Relaxed structures: Mg2SnSiO6

In Mg2SnSiO6, every Mg atom was replaced by Zn or Cd. Each began in the structure of Mg2SnSiO6, and the atoms and the lattice relaxed within its symmetry.

Zn2SnSiO6 (R3), relaxed in r2SCAN:
{"group": "R3", "cell": {"a": 5.061, "c": 13.705}, "sites": [["O", "9b", 0.0036, 0.72, 0.2423], ["O", "9b", 0.0495, 0.351, 0.7561], ["Si", "3a", 0, 0, 0.1562], ["Sn", "3a", 0, 0, 0.8481], ["Zn", "3a", 0, 0, 0.3689], ["Zn", "3a", 0, 0, 0.6316]]}

Zn2SnSiO6 (R3), relaxed in r2SCAN+D3(BJ):
{"group": "R3", "cell": {"a": 5.048, "c": 13.628}, "sites": [["O", "9b", 0.0172, 0.3831, 0.5779], ["O", "9b", 0.0539, 0.6714, 0.4244], ["Si", "3a", 0, 0, 0.8441], ["Sn", "3a", 0, 0, 0.1512], ["Zn", "3a", 0, 0, 0.367], ["Zn", "3a", 0, 0, 0.631]]}

Cd2SnSiO6 (R3), relaxed in PBE:
{"group": "R3", "cell": {"a": 5.274, "c": 15.041}, "sites": [["Cd", "3a", 0, 0, 0.3674], ["Cd", "3a", 0, 0, 0.6301], ["O", "9b", 0.0186, 0.733, 0.7632], ["O", "9b", 0.0224, 0.4018, 0.5718], ["Si", "3a", 0, 0, 0.8408], ["Sn", "3a", 0, 0, 0.1568]]}

Cd2SnSiO6 (R3), held on the lattice of Mg2SnSiO6, relaxed in r2SCAN:
{"group": "R3", "cell": {"a": 5.027, "c": 13.629}, "sites": [["Cd", "3a", 0, 0, 0.3653], ["Cd", "3a", 0, 0, 0.6229], ["O", "9b", 0.0153, 0.7334, 0.7605], ["O", "9b", 0.0203, 0.4098, 0.5784], ["Si", "3a", 0, 0, 0.8431], ["Sn", "3a", 0, 0, 0.1521]]}

Cd2SnSiO6 (R3), held on the lattice of Mg2SnSiO6, relaxed in PBE:
{"group": "R3", "cell": {"a": 5.086, "c": 13.803}, "sites": [["Cd", "3a", 0, 0, 0.3772], ["Cd", "3a", 0, 0, 0.6341], ["O", "9b", 0.0671, 0.682, 0.9062], ["O", "9b", 0.0758, 0.3542, 0.7552], ["Si", "3a", 0, 0, 0.1571], ["Sn", "3a", 0, 0, 0.8476]]}

Cd2SnSiO6 (R3), held on the lattice of Mg2SnSiO6, relaxed in r2SCAN+D3(BJ):
{"group": "R3", "cell": {"a": 5.015, "c": 13.564}, "sites": [["Cd", "3a", 0, 0, 0.3777], ["Cd", "3a", 0, 0, 0.6343], ["O", "9b", 0.0672, 0.6822, 0.9064], ["O", "9b", 0.0771, 0.3536, 0.7546], ["Si", "3a", 0, 0, 0.1569], ["Sn", "3a", 0, 0, 0.848]]}
